Computed properties of NiAg2Cu5 (R3m)

The starting structure is that of Cu (Fm-3m), with 1/8 of the Cu replaced by Ni and 1/4 of the Cu replaced by Ag in one ordered arrangement.

Method
We optimised the atoms and lattice with plane-wave r2SCAN in our DFT code, keeping the symmetry. We then ran LDA (VASP) on the result. For comparison we relaxed it with PBEsol (our DFT code) and the machine-learned potential SevenNet-l3i5.

Computing times, on virtual CPUs of a shared AMD EPYC server
Method | k-points | One run
r2SCAN (our DFT code) | 15×15×15 | 1.8 min on 16 CPUs
PBEsol (our DFT code) | 15×15×15 | 2.9 min on 8 CPUs
LDA (VASP) | 15×15×15 | not given
r2SCAN+rVV10 (our DFT code) | 15×15×15 | 4.5 min on 4 CPUs
SevenNet-l3i5 | n/a | under 1 s on 1 CPU
PBEsol+DMFT (w2dynamics) | 14×14×14 | not given
One run is the wall time to compute the 8-atom cell from scratch, at fixed geometry with those k-points, plus any analysis of its bands, orbitals and charges, which differs between methods. DMFT's k-points and times are for primitive cells, which can have fewer atoms, and one run covers its bands and all the iterations of its loop.

r2SCAN tends to overstate a metal's moments. The density of states is a broadened average over interpolated bands, and can be 20% or more from the value at the Fermi level itself. The spins were started parallel, and another order may lie lower.

Structure
data_NiAg2Cu5
_symmetry_space_group_name_H-M 'R3m'
_symmetry_Int_Tables_number 160
_cell_length_a 2.652
_cell_length_b 2.652
_cell_length_c 50.845
_cell_angle_alpha 90
_cell_angle_beta 90
_cell_angle_gamma 120
loop_
_atom_site_label
_atom_site_fract_x
_atom_site_fract_y
_atom_site_fract_z
Ni1 0 0 0.1305
Cu1 0 0 0.3756
Cu2 0 0 0.502
Cu3 0 0 0.8744
Cu4 0 0 0.247
Cu5 0 0 0.6195
Ag1 0 0 0.9976
Ag2 0 0 0.7534

Stability
At 0 K, SevenNet-l3i5 finds no imaginary vibration at the zone centre. In r2SCAN it is unstable against its elements.

Properties
Formation energy (eV/atom): r2SCAN gives 0.145, PBEsol gives 0.124, SevenNet-l3i5 gives 0.128
Bulk modulus (GPa): SevenNet-l3i5 gives 128
Density of states within 0.4 eV of E_F (states/eV per atom): r2SCAN gives 0.44, PBEsol gives 0.49, LDA gives 0.50